Crystal record: In2Cu2Sn (C2/c)

The starting structure is a calculated one from the Alexandria database (agm005949199).

We optimised the atoms and lattice with plane-wave PBEsol, keeping the symmetry. For comparison we relaxed it with the machine-learned potential PET-MAD-S 1.6 and r2SCAN.

Computing times, on virtual CPUs of a shared Intel Xeon server
Method | k-points | One run
PBEsol | 6×6×6 | 2.7 min on 1 CPU
r2SCAN | 6×6×6 | 2.3 min on 1 CPU
HSE06 | 6×6×6 | 88 s on 12 CPUs
HSEsol | 6×6×6 | 1.7 min on 12 CPUs
PET-MAD-S 1.6 | n/a | under 1 s on 1 CPU
One run is the wall time to compute the 10-atom cell from scratch, at fixed geometry with those k-points, plus any analysis of its bands, orbitals and charges, which differs between methods.

The density of states is a broadened average over interpolated bands, and can be 20% or more from the value at the Fermi level itself.

The crystal is monoclinic (C2/c). Its primitive cell in POSCAR format:
In2Cu2Sn
1.0
5.6959 -3.0086 -0.0167
5.6959 3.0086 -0.0167
-3.3751 0 5.7495
Cu In Sn
4 4 2
Direct
0.875 0.2334 0.4672
0.125 0.7666 0.5328
0.7666 0.125 0.0328
0.2334 0.875 0.9672
0.0928 0.3323 0.267
0.9072 0.6677 0.733
0.6677 0.9072 0.233
0.3323 0.0928 0.767
0.4125 0.5875 0.25
0.5875 0.4125 0.75

Formation energy (eV/atom): PBEsol gives 0.026, PET-MAD-S 1.6 gives 0.043, r2SCAN gives 0.050
Volume per atom (Å³): PBEsol gives 19.67, PET-MAD-S 1.6 gives 20.04, r2SCAN gives 20.16
Bulk modulus (GPa): PBEsol gives 76, PET-MAD-S 1.6 gives 72, r2SCAN gives 71
Density of states at E_F (states/eV per atom): PBEsol gives 0.34, r2SCAN gives 0.32
Shear modulus (GPa): PBEsol gives 28, PET-MAD-S 1.6 gives 22, r2SCAN gives 30
Debye temperature from elasticity (K): PBEsol gives 232, PET-MAD-S 1.6 gives 207, r2SCAN gives 240

It has no band gap in PBEsol. It has none in HSE06 or HSEsol either.

At 0 K, PBEsol finds no imaginary vibration at the zone centre. In PBEsol it is unstable against its elements.